Relaxed structures: CoNiSi

In CoNiSi, one Si atom in 8 was replaced by Mg, Cr or Pd. All runs used one cell of 24 atoms, in which the atoms and the lattice relaxed.

Mg substituting for Si in CoNiSi (Pnma), 1 in 8, spin-polarized, relaxed in PBEsol:
24
Lattice="-4.897 -3.6802 -0.0334 4.897 -3.6802 0.0334 0.0474 -3.6802 7.0559" pbc="T T T"
Ni -1.602 -2.76 0.363
Ni 3.236 -2.76 0.474
Si 1.065 -6.44 0.803
Si 0.914 -2.76 0.821
Co -0.21 -4.661 1.467
Co 4.687 -4.539 1.5
Co -2.691 -4.689 1.928
Co 2.206 -4.511 1.961
Si -1.453 -6.44 2.746
Mg -1.481 -2.76 2.774
Ni 0.837 -6.44 3.084
Ni 0.917 -2.76 3.147
Ni -0.738 -8.201 4.021
Ni -0.738 -4.68 4.021
Si 1.576 -8.251 4.266
Si 1.576 -4.629 4.266
Co -2.235 -6.44 5.023
Co 2.664 -6.44 5.157
Co -4.668 -6.44 5.535
Co 0.24 -6.44 5.585
Si -0.95 -8.298 6.285
Si -0.95 -4.582 6.285
Ni -3.263 -8.282 6.562
Ni 1.634 -8.279 6.595

Cr substituting for Si in CoNiSi (Pnma), 1 in 8, relaxed in PBEsol:
24
Lattice="-4.8683 -3.6568 -0.0327 4.8683 -3.6568 0.0327 0.0464 -3.6568 7.0412" pbc="T T T"
Ni -1.589 -2.743 0.383
Ni 3.254 -2.743 0.491
Si 1.014 -6.399 0.806
Si 0.928 -2.743 0.768
Co 4.619 -4.603 1.544
Co -0.249 -4.539 1.511
Co -2.641 -4.573 1.983
Co 2.227 -4.569 2.015
Cr -1.575 -2.743 2.741
Si -1.463 -6.399 2.752
Ni 0.818 -6.399 3.071
Ni 0.812 -2.743 3.103
Ni -0.752 -8.215 3.976
Ni -0.752 -4.584 3.976
Si 1.546 -8.205 4.283
Si 1.546 -4.594 4.283
Co -2.195 -6.399 4.975
Co 2.706 -6.399 5.048
Co -4.605 -6.399 5.547
Co 0.27 -6.399 5.551
Si -0.913 -8.236 6.256
Si -0.913 -4.563 6.256
Ni -3.202 -8.224 6.57
Ni 1.666 -8.231 6.603

Pd substituting for Si in CoNiSi (Pnma), 1 in 8, spin-polarized, relaxed in PBEsol:
24
Lattice="-4.8859 -3.6557 -0.121 4.8859 -3.6557 0.121 0.1722 -3.6557 7.1631" pbc="T T T"
Ni -1.603 -2.742 0.337
Ni 3.213 -2.742 0.554
Si 1.024 -6.397 0.807
Si 0.881 -2.742 0.85
Co -0.269 -4.617 1.476
Co 4.617 -4.522 1.597
Co -2.724 -4.652 1.865
Co 2.162 -4.488 1.986
Si -1.465 -6.397 2.798
Pd -1.513 -2.742 2.803
Ni 0.809 -6.397 3.079
Ni 0.964 -2.742 3.272
Ni -0.577 -8.176 4.112
Ni -0.577 -4.619 4.112
Si 1.731 -8.152 4.348
Si 1.731 -4.643 4.348
Co -2.1 -6.397 5.053
Co 2.861 -6.397 5.324
Co -4.499 -6.397 5.575
Co 0.394 -6.397 5.634
Si -0.81 -8.234 6.363
Si -0.81 -4.561 6.363
Ni -3.129 -8.236 6.59
Ni 1.757 -8.214 6.71
